Relaxed structures: Ta3NbN5

In Ta3NbN5, every N atom was replaced by C or O. Each began in the structure of Ta3NbN5, and the atoms and the lattice relaxed within its symmetry.

Ta3NbC5 (Cm), relaxed in PBEsol (Quantum ESPRESSO):
{"group": "Cm", "cell": {"a": 9.87, "b": 4.361, "c": 6.979, "beta": 134.94}, "sites": [["C", "2a", 0.0004, 0, 0.0008], ["C", "2a", 0.1029, 0.5, 0.7994], ["C", "2a", 0.1946, 0, 0.5907], ["C", "2a", 0.3059, 0.5, 0.4092], ["C", "2a", 0.3954, 0, 0.1997], ["Nb", "2a", 0.2059, 0.5, 0.6002], ["Ta", "2a", 0.1053, 0, 0.8107], ["Ta", "2a", 0.295, 0, 0.4007], ["Ta", "2a", 0.3947, 0.5, 0.1885]]}

Ta3NbO5 (Cm), relaxed in PBEsol (Quantum ESPRESSO):
{"group": "Cm", "cell": {"a": 10.138, "b": 4.054, "c": 6.702, "beta": 131.01}, "sites": [["Nb", "2a", 0.0973, 0, 0.7975], ["O", "2a", 0.0006, 0, 0.0032], ["O", "2a", 0.0252, 0.5, 0.7066], ["O", "2a", 0.1978, 0, 0.5703], ["O", "2a", 0.3002, 0.5, 0.4242], ["O", "2a", 0.4758, 0, 0.2933], ["Ta", "2a", 0.2278, 0.5, 0.6787], ["Ta", "2a", 0.273, 0, 0.3232], ["Ta", "2a", 0.4023, 0.5, 0.2029]]}

Ta3NbO5 (Cm), held on the lattice of Ta3NbN5, relaxed in r2SCAN (VASP):
{"group": "Cm", "cell": {"a": 9.715, "b": 4.275, "c": 6.855, "beta": 134.73}, "sites": [["Nb", "2a", 0.2851, 0, 0.163], ["O", "2a", 0.1402, 0.5, 0.45], ["O", "2a", 0.2479, 0, 0.8068], ["O", "2a", 0.2549, 0.5, 0.1931], ["O", "2a", 0.3612, 0, 0.5541], ["O", "2a", 0.4966, 0.5, 0.9966], ["Ta", "2a", 0.0685, 0, 0.3761], ["Ta", "2a", 0.2143, 0.5, 0.8367], ["Ta", "2a", 0.4314, 0.5, 0.6238]]}

Ta3NbO5 (Cm), held on the lattice of Ta3NbN5, relaxed in PBEsol (Quantum ESPRESSO):
{"group": "Cm", "cell": {"a": 9.642, "b": 4.259, "c": 6.81, "beta": 134.85}, "sites": [["Nb", "2a", 0.2882, 0, 0.1686], ["O", "2a", 0.1378, 0.5, 0.4434], ["O", "2a", 0.2476, 0, 0.8107], ["O", "2a", 0.2547, 0.5, 0.1886], ["O", "2a", 0.3647, 0, 0.5618], ["O", "2a", 0.4967, 0.5, 0.9969], ["Ta", "2a", 0.0695, 0, 0.3783], ["Ta", "2a", 0.2105, 0.5, 0.8304], ["Ta", "2a", 0.4304, 0.5, 0.6212]]}
